Relaxed structures: HfZrO4

In HfZrO4, every O atom was replaced by S or Se. Each began in the structure of HfZrO4, and the atoms and the lattice relaxed within its symmetry.

HfZrS4 (Cmmm), unstable to distortion according to a learned potential, relaxed in r2SCAN (VASP):
{"group": "Cmmm", "cell": {"a": 8.587, "b": 8.594, "c": 3.719}, "sites": [["Hf", "2b", 0, 0.5, 0], ["S", "4g", 0.1997, 0, 0], ["S", "4j", 0, 0.3042, 0.5], ["Zr", "2d", 0, 0, 0.5]]}

HfZrSe4 (Cmmm), unstable to distortion according to a learned potential, relaxed in r2SCAN (VASP):
{"group": "Cmmm", "cell": {"a": 9.049, "b": 9.057, "c": 3.847}, "sites": [["Hf", "2b", 0, 0.5, 0], ["Se", "4g", 0.2006, 0, 0], ["Se", "4j", 0, 0.3033, 0.5], ["Zr", "2d", 0, 0, 0.5]]}
